Al3NbO7 (Cmmm)

This crystal was modelled from La3NbO7 (Cmmm; itself made from La3TaO7 by substitution) by replacing La by Al.

How was it computed?
The geometry is from PBE (Quantum ESPRESSO, 40 Ry cutoff) under symmetry constraints. Single-point runs followed with LAK (VASP). Values from the machine-learned potential SevenNet-0 follow a separate relaxation.

Computing times, on virtual CPUs of a shared server
Method | k-points | One run
PBE (Quantum ESPRESSO) | 5×5×8 | 1.7 min on 4 CPUs
LAK (VASP) | 5×5×8 | not given
SevenNet-0 | n/a | under 1 s on 1 CPU
One run is the wall time to compute the 11-atom cell from scratch, at fixed geometry with those k-points, plus any analysis of its bands, orbitals and charges, which differs between methods.

A machine-learned potential finds that this structure, once disturbed, distorts and gains at least 473 meV per atom.

Where are the atoms?
The crystal is orthorhombic (Cmmm). Its primitive cell in POSCAR format:
Al3NbO7
1.0
3.1664 -4.8859 0
3.1664 4.8859 0
0 0 3.7876
O Nb Al
7 1 3
Direct
0.5 0.5 0.5
0.3824 0.1279 0
0.8721 0.6176 0
0.6176 0.8721 0
0.1279 0.3824 0
0.1694 0.8306 0.5
0.8306 0.1694 0.5
0.5 0.5 0
0 0 0
0.5 0 0.5
0 0.5 0.5

Nb has 6 O at 1.89 to 1.99 Å.

What does the calculation predict?
Method | Band gap (eV) | Formation energy (eV/atom) | Volume per atom (Å³)
PBE | 1.20 | −2.294 | 10.65
SevenNet-0 | n/a | −2.322 | 10.90
LAK | 1.85 | n/a | n/a

In PBE the gap is indirect; the valence edge is mainly O p; the conduction edge is mainly Al s and Nb d.

What is known of its stability?
At 0 K, SevenNet-0 finds it unstable, with imaginary vibration at the zone centre (down to 352i cm⁻¹).